Relaxed structures: Pd3In

In Pd3In, one Pd atom in 24 was replaced by Fe or Cd. All runs used one cell of 32 atoms, in which the atoms and the lattice relaxed.

Pd3In (Pm-3m), relaxed in HISS:
{"group": "Pm-3m", "cell": {"a": 3.998}, "sites": [["In", "1a", 0, 0, 0], ["Pd", "3c", 0, 0.5, 0.5]]}

Fe substituting for Pd in Pd3In (Pm-3m), 1 in 24, spin-polarized, relaxed in r2SCAN:
{"group": "P4/mmm", "cell": {"a": 8.094, "c": 7.797}, "sites": [["Fe", "1a", 0, 0, 0], ["In", "4j", 0.259, 0.259, 0], ["In", "4k", 0.2457, 0.2457, 0.5], ["Pd", "1b", 0, 0, 0.5], ["Pd", "1c", 0.5, 0.5, 0], ["Pd", "1d", 0.5, 0.5, 0.5], ["Pd", "2e", 0, 0.5, 0.5], ["Pd", "2f", 0, 0.5, 0], ["Pd", "8s", 0, 0.2447, 0.2369], ["Pd", "8t", 0.2488, 0.5, 0.2545]]}

Fe substituting for Pd in Pd3In (Pm-3m), 1 in 24, spin-polarized, relaxed in PBEsol:
{"group": "P4/mmm", "cell": {"a": 7.996, "c": 7.811}, "sites": [["Fe", "1a", 0, 0, 0], ["In", "4j", 0.257, 0.257, 0], ["In", "4k", 0.2463, 0.2463, 0.5], ["Pd", "1b", 0, 0, 0.5], ["Pd", "1c", 0.5, 0.5, 0], ["Pd", "1d", 0.5, 0.5, 0.5], ["Pd", "2e", 0, 0.5, 0.5], ["Pd", "2f", 0, 0.5, 0], ["Pd", "8s", 0, 0.2454, 0.239], ["Pd", "8t", 0.2488, 0.5, 0.2536]]}

Fe substituting for Pd in Pd3In (Pm-3m), 1 in 24, spin-polarized, relaxed in HISS:
{"group": "P4/mmm", "cell": {"a": 8.118, "c": 7.76}, "sites": [["Fe", "1a", 0, 0, 0], ["In", "4j", 0.2605, 0.2605, 0], ["In", "4k", 0.2467, 0.2467, 0.5], ["Pd", "1b", 0, 0, 0.5], ["Pd", "1c", 0.5, 0.5, 0], ["Pd", "1d", 0.5, 0.5, 0.5], ["Pd", "2e", 0, 0.5, 0.5], ["Pd", "2f", 0, 0.5, 0], ["Pd", "8s", 0, 0.2458, 0.2386], ["Pd", "8t", 0.249, 0.5, 0.2543]]}

Fe substituting for Pd in Pd3In (Pm-3m), 1 in 24, spin-polarized, relaxed in HSE06:
{"group": "P4/mmm", "cell": {"a": 8.121, "c": 7.786}, "sites": [["Fe", "1a", 0, 0, 0], ["In", "4j", 0.2598, 0.2598, 0], ["In", "4k", 0.2463, 0.2463, 0.5], ["Pd", "1b", 0, 0, 0.5], ["Pd", "1c", 0.5, 0.5, 0], ["Pd", "1d", 0.5, 0.5, 0.5], ["Pd", "2e", 0, 0.5, 0.5], ["Pd", "2f", 0, 0.5, 0], ["Pd", "8s", 0, 0.2457, 0.2383], ["Pd", "8t", 0.2489, 0.5, 0.2544]]}

Cd substituting for Pd in Pd3In (Pm-3m), 1 in 24, relaxed in r2SCAN:
{"group": "P4/mmm", "cell": {"a": 8.112, "c": 7.845}, "sites": [["Cd", "1a", 0, 0, 0], ["In", "4j", 0.2599, 0.2599, 0], ["In", "4k", 0.2473, 0.2473, 0.5], ["Pd", "1b", 0, 0, 0.5], ["Pd", "1c", 0.5, 0.5, 0], ["Pd", "1d", 0.5, 0.5, 0.5], ["Pd", "2e", 0, 0.5, 0.5], ["Pd", "2f", 0, 0.5, 0], ["Pd", "8s", 0, 0.2497, 0.2452], ["Pd", "8t", 0.2495, 0.5, 0.2541]]}

Cd substituting for Pd in Pd3In (Pm-3m), 1 in 24, relaxed in PBEsol:
{"group": "P4/mmm", "cell": {"a": 8.029, "c": 7.834}, "sites": [["Cd", "1a", 0, 0, 0], ["In", "4j", 0.259, 0.259, 0], ["In", "4k", 0.2475, 0.2475, 0.5], ["Pd", "1b", 0, 0, 0.5], ["Pd", "1c", 0.5, 0.5, 0], ["Pd", "1d", 0.5, 0.5, 0.5], ["Pd", "2e", 0, 0.5, 0.5], ["Pd", "2f", 0, 0.5, 0], ["Pd", "8s", 0, 0.25, 0.2459], ["Pd", "8t", 0.2495, 0.5, 0.2537]]}

Cd substituting for Pd in Pd3In (Pm-3m), 1 in 24, relaxed in HISS:
{"group": "P4/mmm", "cell": {"a": 8.135, "c": 7.789}, "sites": [["Cd", "1a", 0, 0, 0], ["In", "4j", 0.2613, 0.2613, 0], ["In", "4k", 0.2478, 0.2478, 0.5], ["Pd", "1b", 0, 0, 0.5], ["Pd", "1c", 0.5, 0.5, 0], ["Pd", "1d", 0.5, 0.5, 0.5], ["Pd", "2e", 0, 0.5, 0.5], ["Pd", "2f", 0, 0.5, 0], ["Pd", "8s", 0, 0.2494, 0.2442], ["Pd", "8t", 0.2496, 0.5, 0.2541]]}

Cd substituting for Pd in Pd3In (Pm-3m), 1 in 24, relaxed in HSE06:
{"group": "P4/mmm", "cell": {"a": 8.142, "c": 7.813}, "sites": [["Cd", "1a", 0, 0, 0], ["In", "4j", 0.2609, 0.2609, 0], ["In", "4k", 0.2476, 0.2476, 0.5], ["Pd", "1b", 0, 0, 0.5], ["Pd", "1c", 0.5, 0.5, 0], ["Pd", "1d", 0.5, 0.5, 0.5], ["Pd", "2e", 0, 0.5, 0.5], ["Pd", "2f", 0, 0.5, 0], ["Pd", "8s", 0, 0.2496, 0.2446], ["Pd", "8t", 0.2496, 0.5, 0.2541]]}
